Computed properties of Rh4CuAl3 (Pmmm)

The starting structure is a calculated one from the Alexandria database (agm005988004).

Structure relaxed by r2SCAN in the program VASP. Relaxed separately: PBEsol (GPAW) and the machine-learned potential MACE-MPA-0.

Computing times, on virtual CPUs of a shared Intel Xeon server
Method | k-points | One run
r2SCAN (VASP) | 13×9×5 | not given
r2SCAN (GPAW) | 13×9×5 | 3.4 min on 8 CPUs
PBEsol (GPAW) | 13×9×5 | 2.1 min on 4 CPUs
mTASK (VASP) | 13×9×5 | not given
MACE-MPA-0 | n/a | under 1 s on 1 CPU
PBEsol+DMFT (w2dynamics) | 12×8×4 | not given
One run is the wall time to compute the 8-atom cell from scratch, at fixed geometry with those k-points, plus any analysis of its bands, orbitals and charges, which differs between methods. DMFT's k-points and times are for primitive cells, which can have fewer atoms, and one run covers its bands and all the iterations of its loop.

The density of states is a broadened average over interpolated bands, and can be 20% or more from the value at the Fermi level itself.

data_Rh4CuAl3
_symmetry_space_group_name_H-M 'Pmmm'
_symmetry_Int_Tables_number 47
_cell_length_a 2.971
_cell_length_b 4.194
_cell_length_c 8.389
_cell_angle_alpha 90
_cell_angle_beta 90
_cell_angle_gamma 90
loop_
_atom_site_label
_atom_site_fract_x
_atom_site_fract_y
_atom_site_fract_z
Al1 0.5 0.5 0.5
Al2 0.5 0 0.2442
Cu1 0.5 0.5 0
Rh1 0 0 0
Rh2 0 0 0.5
Rh3 0 0.5 0.2551

At 0 K, MACE-MPA-0 finds no imaginary vibration in a supercell of 64 atoms.

Property | Method and value
Formation energy (eV/atom) | r2SCAN gives −0.909, PBEsol gives −0.820, MACE-MPA-0 gives −0.854
Volume per atom (Å³) | r2SCAN gives 13.07, PBEsol gives 13.09, MACE-MPA-0 gives 13.43
Bulk modulus (GPa) | MACE-MPA-0 gives 193
Density of states within 0.4 eV of E_F (states/eV per atom) | r2SCAN gives 0.38, PBEsol gives 0.41

It has no band gap in r2SCAN, and the states at the Fermi level are mainly Rh d. Dynamical mean-field theory (PBEsol+DMFT in w2dynamics; U = 4.5 eV and J = 0.67 eV on Rh d) describes the paramagnet at 600 K. Such results depend on U and J. The paramagnet is a Fermi liquid. It has a mass enhancement of 1.1 and no large unscreened d moment.